Relaxed structures: YSc5InN7

In YSc5InN7, one N atom in 28 (site 3 of 7) was replaced by C or S. All runs used one cell of 56 atoms, in which the atoms and the lattice relaxed.

YSc5InN7 (Cm), relaxed in HSE06:
{"group": "Cm", "cell": {"a": 10.208, "b": 4.58, "c": 7.235, "beta": 98.04}, "sites": [["In", "2a", 0.1434, 0, 0.4305], ["N", "2a", 0.0028, 0.5, 0.9936], ["N", "2a", 0.0702, 0, 0.7211], ["N", "2a", 0.1501, 0.5, 0.434], ["N", "2a", 0.2086, 0, 0.1298], ["N", "2a", 0.2851, 0.5, 0.8548], ["N", "2a", 0.3628, 0, 0.5858], ["N", "2a", 0.4187, 0.5, 0.2809], ["Sc", "2a", 0.0014, 0, 0.994], ["Sc", "2a", 0.0721, 0.5, 0.7185], ["Sc", "2a", 0.2146, 0.5, 0.1379], ["Sc", "2a", 0.2849, 0, 0.8552], ["Sc", "2a", 0.356, 0.5, 0.5772], ["Y", "2a", 0.4294, 0, 0.2867]]}

C substituting for N (site 3 of 7) in YSc5InN7 (Cm), 1 in 28, spin-polarized, relaxed in r2SCAN:
56
Lattice="-1.0125 4.5967 7.1906 -1.0125 -4.5967 7.1906 10.2552 0 0.0186" pbc="T T T"
Sc 10.239 0 0.045
N 5.091 0 0.056
Sc 7.164 0 1.039
N 2.065 0 1.051
Sc 4.102 0 2.032
C 9.248 0 2.045
N 6.083 0 2.988
Sc 1.064 0 3.05
In 3.083 -2.3 4.101
N 8.13 -2.331 4.103
N 3.024 0 4.08
In 8.218 0 4.076
In 3.083 2.3 4.101
N 8.13 2.331 4.103
Y 0 -2.295 5.127
Y 5.136 0 5.138
Y 0 2.295 5.127
N 5.231 -2.299 5.184
N 0.133 0 5.224
N 5.231 2.299 5.184
Sc 7.183 -2.3 6.209
Sc 2.056 0 6.209
Sc 7.183 2.3 6.209
N 2.11 -2.301 6.267
N 7.24 0 6.256
N 2.11 2.301 6.267
Sc 4.092 -2.294 7.243
N 4.086 0 7.249
Sc 9.232 0 7.237
Sc 4.092 2.294 7.243
N 9.212 -2.287 7.25
N 9.212 2.287 7.25
Sc 1.046 -2.299 8.234
N 6.164 -2.287 8.248
N 1.05 0 8.248
Sc 6.167 0 8.237
Sc 1.046 2.299 8.234
N 6.164 2.287 8.248
N 3.111 -2.297 9.201
Sc 8.217 -2.276 9.23
Sc 3.092 0 9.222
N 8.243 0 9.21
N 3.111 2.297 9.201
Sc 8.217 2.276 9.23
N -0.016 -2.288 10.176
Sc 5.163 -2.296 10.24
Sc 0.046 0 10.228
N 5.089 0 10.171
N -0.016 2.288 10.176
Sc 5.163 2.296 10.24
N 2.003 0 11.272
In 7.187 0 11.305
Y 4.116 0 12.325
N -0.896 0 12.377
Sc 1.041 0 13.393
N 6.211 0 13.462

C substituting for N (site 3 of 7) in YSc5InN7 (Cm), 1 in 28, spin-polarized, relaxed in PBEsol:
56
Lattice="-1.0044 4.5628 7.1474 -1.0044 -4.5628 7.1474 10.1931 0 0.0213" pbc="T T T"
N 5.061 0 0.052
Sc 10.178 0 0.051
N 2.053 0 1.049
Sc 7.123 0 1.035
Sc 4.074 0 2.023
C 9.196 0 2.024
Sc 1.052 0 3.028
N 6.034 0 2.969
In 8.171 0 4.046
In 3.064 -2.282 4.078
N 8.083 -2.314 4.08
N 3.008 0 4.057
In 3.064 2.282 4.078
N 8.083 2.314 4.08
Y 0.002 -2.278 5.097
Y 5.107 0 5.107
Y 0.002 2.278 5.097
N 5.216 -2.282 5.159
N 0.146 0 5.198
N 5.216 2.282 5.159
N 2.095 -2.284 6.238
Sc 7.145 -2.283 6.174
Sc 2.05 0 6.172
N 7.194 0 6.23
N 2.095 2.284 6.238
Sc 7.145 2.283 6.174
Sc 4.073 -2.278 7.202
N 9.159 -2.27 7.206
N 4.066 0 7.203
Sc 9.18 0 7.197
Sc 4.073 2.278 7.202
N 9.159 2.27 7.206
Sc 1.041 -2.282 8.182
N 6.128 -2.27 8.206
N 1.045 0 8.203
Sc 6.134 0 8.187
Sc 1.041 2.282 8.182
N 6.128 2.27 8.206
N 3.096 -2.28 9.137
N 8.199 0 9.148
N 3.096 2.28 9.137
Sc 8.166 -2.263 9.181
Sc 3.072 0 9.17
Sc 8.166 2.263 9.181
N -0.026 -2.272 10.111
N 5.048 0 10.109
N -0.026 2.272 10.111
Sc 5.132 -2.279 10.179
Sc 0.043 0 10.166
Sc 5.132 2.279 10.179
N 1.995 0 11.205
In 7.145 0 11.241
N -0.874 0 12.306
Y 4.094 0 12.254
Sc 1.041 0 13.316
N 6.173 0 13.393

S substituting for N (site 3 of 7) in YSc5InN7 (Cm), 1 in 28, relaxed in r2SCAN:
56
Lattice="-1.0286 4.6146 7.2235 -1.0286 -4.6146 7.2235 10.3054 0 0.0028" pbc="T T T"
N 5.106 0 0.044
N 2.081 0 1.038
Sc 7.054 0 0.973
Sc 4.128 0 2.028
S 9.264 0 2.094
N 6.126 0 2.997
Sc 1.219 0 3.104
In 3.114 -2.324 4.117
N 8.174 -2.324 4.093
N 3.052 0 4.1
In 3.114 2.324 4.117
N 8.174 2.324 4.093
In 8.126 0 4.317
Y 0.004 -2.29 5.124
Y 0.004 2.29 5.124
N 5.244 -2.307 5.191
N 0.099 0 5.229
Y 5.126 0 5.161
N 5.244 2.307 5.191
N 2.115 -2.306 6.275
Sc 7.193 -2.331 6.256
Sc 2.048 0 6.264
N 7.238 0 6.32
N 2.115 2.306 6.275
Sc 7.193 2.331 6.256
Sc -1.006 0 7.236
Sc 4.084 -2.289 7.264
N 9.247 -2.295 7.264
N 4.083 0 7.279
Sc 4.084 2.289 7.264
N 9.247 2.295 7.264
Sc 1.041 -2.31 8.264
N 6.171 -2.291 8.257
N 1.046 0 8.267
Sc 6.137 0 8.253
Sc 1.041 2.31 8.264
N 6.171 2.291 8.257
N 3.113 -2.307 9.238
Sc 8.25 -2.133 9.244
N 8.272 0 9.245
Sc 8.25 2.133 9.244
N 3.113 2.307 9.238
Sc 3.095 0 9.254
N -0.01 -2.289 10.215
N 5.112 0 10.214
N -0.01 2.289 10.215
Sc 5.179 -2.313 10.274
Sc 0.076 0 10.282
Sc 5.179 2.313 10.274
N 2.003 0 11.316
In 7.172 0 11.359
N -0.936 0 12.424
Y 4.113 0 12.353
Sc 1.041 0 13.455
N 6.221 0 13.513
Sc -1.988 0 14.325

S substituting for N (site 3 of 7) in YSc5InN7 (Cm), 1 in 28, relaxed in PBEsol:
56
Lattice="-1.0204 4.582 7.1783 -1.0204 -4.582 7.1783 10.2387 0 0.0049" pbc="T T T"
N 5.071 0 0.041
N 2.064 0 1.034
Sc 7.013 0 0.966
Sc 4.101 0 2.016
S 9.202 0 2.081
N 6.078 0 2.977
Sc 1.207 0 3.082
In 3.093 -2.306 4.091
N 8.124 -2.305 4.066
N 3.035 0 4.076
In 3.093 2.306 4.091
N 8.124 2.305 4.066
In 8.073 0 4.299
Y 0.004 -2.274 5.091
Y 5.095 0 5.131
Y 0.004 2.274 5.091
N 5.226 -2.291 5.164
N 0.111 0 5.198
N 5.226 2.291 5.164
N 2.099 -2.29 6.244
Sc 7.15 -2.314 6.22
Sc 2.039 0 6.224
N 2.099 2.29 6.244
Sc 7.15 2.314 6.22
N 7.188 0 6.297
Sc 4.063 -2.274 7.22
N 9.191 -2.281 7.218
Sc -0.997 0 7.193
N 4.059 0 7.233
Sc 4.063 2.274 7.22
N 9.191 2.281 7.218
Sc 1.036 -2.293 8.208
N 6.134 -2.276 8.21
N 1.041 0 8.217
Sc 6.103 0 8.203
Sc 1.036 2.293 8.208
N 6.134 2.276 8.21
N 3.097 -2.291 9.173
Sc 8.197 -2.123 9.19
Sc 3.075 0 9.197
N 8.223 0 9.181
Sc 8.197 2.123 9.19
N 3.097 2.291 9.173
N -0.019 -2.275 10.145
N 5.07 0 10.15
N -0.019 2.275 10.145
Sc 5.145 -2.298 10.21
Sc 0.072 0 10.214
Sc 5.145 2.298 10.21
N 1.991 0 11.246
In 7.128 0 11.292
N -0.915 0 12.346
Y 4.087 0 12.277
Sc 1.036 0 13.369
N 6.18 0 13.443
Sc -1.971 0 14.239

S substituting for N (site 3 of 7) in YSc5InN7 (Cm), 1 in 28, relaxed in HSE06:
56
Lattice="-1.0262 4.6055 7.2015 -1.0262 -4.6055 7.2015 10.2745 0 0.0017" pbc="T T T"
N 5.09 0 0.042
N 2.074 0 1.034
Sc 7.031 0 0.969
Sc 4.112 0 2.024
S 9.236 0 2.085
N 6.11 0 2.988
Sc 1.212 0 3.1
In 3.104 -2.32 4.104
N 8.151 -2.319 4.08
N 3.044 0 4.086
In 3.104 2.32 4.104
N 8.151 2.319 4.08
In 8.103 0 4.304
Y 0.004 -2.285 5.11
Y 5.112 0 5.144
Y 0.004 2.285 5.11
N 5.227 -2.302 5.172
N 0.096 0 5.208
N 5.227 2.302 5.172
Sc 7.174 -2.327 6.234
Sc 2.042 0 6.242
Sc 7.174 2.327 6.234
N 2.109 -2.302 6.253
N 7.216 0 6.298
N 2.109 2.302 6.253
Sc 4.072 -2.284 7.239
N 9.218 -2.29 7.241
Sc -1.003 0 7.213
Sc 4.072 2.284 7.239
N 9.218 2.29 7.241
N 4.068 0 7.255
Sc 1.035 -2.305 8.241
N 6.152 -2.287 8.231
N 1.042 0 8.241
Sc 6.119 0 8.227
Sc 1.035 2.305 8.241
N 6.152 2.287 8.231
N 3.104 -2.302 9.21
Sc 8.223 -2.129 9.218
Sc 3.082 0 9.227
N 8.244 0 9.218
Sc 8.223 2.129 9.218
N 3.104 2.302 9.21
N -0.01 -2.286 10.184
Sc 5.161 -2.309 10.243
N 5.097 0 10.184
N -0.01 2.286 10.184
Sc 5.161 2.309 10.243
Sc 0.071 0 10.254
N 1.997 0 11.282
In 7.15 0 11.324
Y 4.102 0 12.314
N -0.936 0 12.383
Sc 1.038 0 13.412
N 6.202 0 13.469
Sc -1.982 0 14.279
